Relaxed structures: WTiTe4

In WTiTe4, one Te atom in 16 (next to 3 W) was replaced by As, Br or Sb. All runs used one cell of 24 atoms, in which the atoms and the lattice relaxed.

As substituting for Te (next to 3 W) in WTiTe4 (P-6m2), 1 in 16, relaxed in rev-vdW-DF2 (VASP):
{"group": "P3m1", "cell": {"a": 7.233, "c": 13.675}, "sites": [["As", "1a", 0, 0, 0.3823], ["Te", "1a", 0, 0, 0.6323], ["Te", "1c", "2/3", "1/3", 0.1339], ["Te", "1c", "2/3", "1/3", 0.8697], ["Te", "3d", 0.0002, 0.5001, 0.6266], ["Te", "3d", 0.0015, 0.5007, 0.3676], ["Te", "3d", 0.1655, 0.331, 0.1341], ["Te", "3d", 0.1671, 0.3342, 0.869], ["Ti", "1a", 0, 0, 0.9995], ["Ti", "3d", 0.0006, 0.5003, 0.0018], ["W", "1c", "2/3", "1/3", 0.4965], ["W", "3d", 0.1618, 0.3237, 0.4963]]}

Br substituting for Te (next to 3 W) in WTiTe4 (P-6m2), 1 in 16, relaxed in rev-vdW-DF2 (VASP):
{"group": "P3m1", "cell": {"a": 7.207, "c": 13.795}, "sites": [["Br", "1a", 0, 0, 0.3788], ["Te", "1a", 0, 0, 0.6315], ["Te", "1c", "2/3", "1/3", 0.1317], ["Te", "1c", "2/3", "1/3", 0.8689], ["Te", "3d", 0.0034, 0.5017, 0.6288], ["Te", "3d", 0.1663, 0.3327, 0.1319], ["Te", "3d", 0.1669, 0.3337, 0.8691], ["Te", "3d", 0.5003, 0.0007, 0.3681], ["Ti", "1a", 0, 0, 0.9996], ["Ti", "3d", 0.5, 0.0001, 0.0006], ["W", "1c", "2/3", "1/3", 0.4993], ["W", "3d", 0.1646, 0.3292, 0.4983]]}

Sb substituting for Te (next to 3 W) in WTiTe4 (P-6m2), 1 in 16, relaxed in rev-vdW-DF2 (VASP):
{"group": "P3m1", "cell": {"a": 7.271, "c": 13.64}, "sites": [["Sb", "1a", 0, 0, 0.3674], ["Te", "1a", 0, 0, 0.627], ["Te", "1c", "2/3", "1/3", 0.1338], ["Te", "1c", "2/3", "1/3", 0.8702], ["Te", "3d", 0.0005, 0.5002, 0.3685], ["Te", "3d", 0.1653, 0.3307, 0.1336], ["Te", "3d", 0.1671, 0.3343, 0.8693], ["Te", "3d", 0.5004, 0.0009, 0.6295], ["Ti", "1a", 0, 0, 0.9994], ["Ti", "3d", 0.0007, 0.5003, 0.0019], ["W", "1c", "2/3", "1/3", 0.4983], ["W", "3d", 0.1679, 0.3358, 0.4986]]}
